Relaxed structures: HfZrS4

In HfZrS4, a fraction x of the Hf atoms was replaced by Sn. Every composition used one cell of 24 atoms with 4 of these sites, and the atoms and the lattice relaxed.

HfZrS4 (P2/m), relaxed in r2SCAN+rVV10 (VASP):
{"group": "P2/m", "cell": {"a": 5.864, "b": 3.648, "c": 6.321, "beta": 90.01}, "sites": [["Hf", "1f", 0, 0.5, 0.5], ["S", "2m", 0.2448, 0, 0.6636], ["S", "2n", 0.2462, 0.5, 0.17], ["Zr", "1a", 0, 0, 0]]}

HfZrS4 (P2/m), relaxed in rev-vdW-DF2 (CP2K):
{"group": "P2/m", "cell": {"a": 5.757, "b": 3.623, "c": 6.275, "beta": 90.03}, "sites": [["Hf", "1f", 0, 0.5, 0.5], ["S", "2m", 0.2522, 0, 0.6636], ["S", "2n", 0.2533, 0.5, 0.17], ["Zr", "1a", 0, 0, 0]]}

Hf3SnZr4S16 (C2/m), relaxed in rev-vdW-DF2 (CP2K):
{"group": "C2/m", "cell": {"a": 11.559, "b": 14.571, "c": 8.549, "beta": 132.46}, "sites": [["Hf", "2c", 0, 0, 0.5], ["Hf", "4h", 0, 0.2486, 0.5], ["S", "4i", 0.2014, 0, 0.1592], ["S", "4i", 0.2095, 0.5, 0.1711], ["S", "8j", 0.0436, 0.1247, 0.3367], ["S", "8j", 0.0439, 0.3712, 0.3315], ["S", "8j", 0.2095, 0.2496, 0.1707], ["Sn", "2d", 0, 0.5, 0.5], ["Zr", "8j", 0.2497, 0.1254, 0.9975]]}

HfSnZr2S8 (P2/m), relaxed in PBE+D3(BJ) (VASP):
{"group": "P2/m", "cell": {"a": 5.774, "b": 7.291, "c": 6.297, "beta": 90.22}, "sites": [["Hf", "1f", 0, 0.5, 0.5], ["S", "2m", 0.2553, 0, 0.1653], ["S", "2n", 0.2525, 0.5, 0.1705], ["S", "4o", 0.2545, 0.254, 0.6672], ["Sn", "1c", 0, 0, 0.5], ["Zr", "2i", 0, 0.2515, 0]]}

HfSnZr2S8 (P2/m), relaxed in r2SCAN+rVV10 (VASP):
{"group": "P2/m", "cell": {"a": 5.903, "b": 7.339, "c": 6.342, "beta": 90.16}, "sites": [["Hf", "1f", 0, 0.5, 0.5], ["S", "2m", 0.2466, 0, 0.1678], ["S", "2n", 0.2442, 0.5, 0.1704], ["S", "4o", 0.2457, 0.2528, 0.6657], ["Sn", "1c", 0, 0, 0.5], ["Zr", "2i", 0, 0.2514, 0]]}

HfSnZr2S8 (P2/m), relaxed in rev-vdW-DF2 (CP2K):
{"group": "P2/m", "cell": {"a": 5.806, "b": 7.335, "c": 6.331, "beta": 90.17}, "sites": [["Hf", "1f", 0, 0.5, 0.5], ["S", "2m", 0.2553, 0, 0.1609], ["S", "2n", 0.2501, 0.5, 0.1711], ["S", "4o", 0.2544, 0.2574, 0.6685], ["Sn", "1c", 0, 0, 0.5], ["Zr", "2i", 0, 0.252, 0]]}

HfSn3Zr4S16 (C2/m), relaxed in rev-vdW-DF2 (CP2K):
{"group": "C2/m", "cell": {"a": 11.614, "b": 14.686, "c": 8.572, "beta": 131.66}, "sites": [["Hf", "2d", 0, 0.5, 0.5], ["S", "4i", 0.2009, 0.5, 0.1603], ["S", "4i", 0.2153, 0, 0.174], ["S", "8j", 0.0379, 0.1241, 0.3234], ["S", "8j", 0.0462, 0.3777, 0.3357], ["S", "8j", 0.2028, 0.2483, 0.161], ["Sn", "2c", 0, 0, 0.5], ["Sn", "4h", 0, 0.248, 0.5], ["Zr", "8j", 0.2385, 0.3752, 0.9906]]}

SnZrS4 (P2/m), relaxed in rev-vdW-DF2 (CP2K):
{"group": "P2/m", "cell": {"a": 5.742, "b": 3.681, "c": 6.495, "beta": 91.88}, "sites": [["S", "2m", 0.2568, 0, 0.6752], ["S", "2n", 0.257, 0.5, 0.1622], ["Sn", "1f", 0, 0.5, 0.5], ["Zr", "1a", 0, 0, 0]]}
